Relaxed structures: Pt2GeSi

Films of Pt2GeSi with (010) faces were cut to different thicknesses. Each has the bulk's composition, and bare surfaces. Indices refer to the conventional cell of the ordered crystal (P21/m). The in-plane lattice was held at the bulk's, and all atoms relaxed.

The (010) surface of Pt2GeSi (P21/m), 3.6 Å film, relaxed in PBEsol:
8
Lattice="6.0388 -0.0001 0 -0.0322 5.656 0 0 0 14.8223" pbc="T T F"
Ge 3.011 1.414 5.907
Si -0.024 4.242 6.274
Pt 1.549 0.002 7.416
Pt 1.533 2.83 7.407
Pt 4.474 2.826 7.416
Pt 4.458 5.654 7.406
Si -0.008 1.414 8.548
Ge 2.996 4.242 8.915
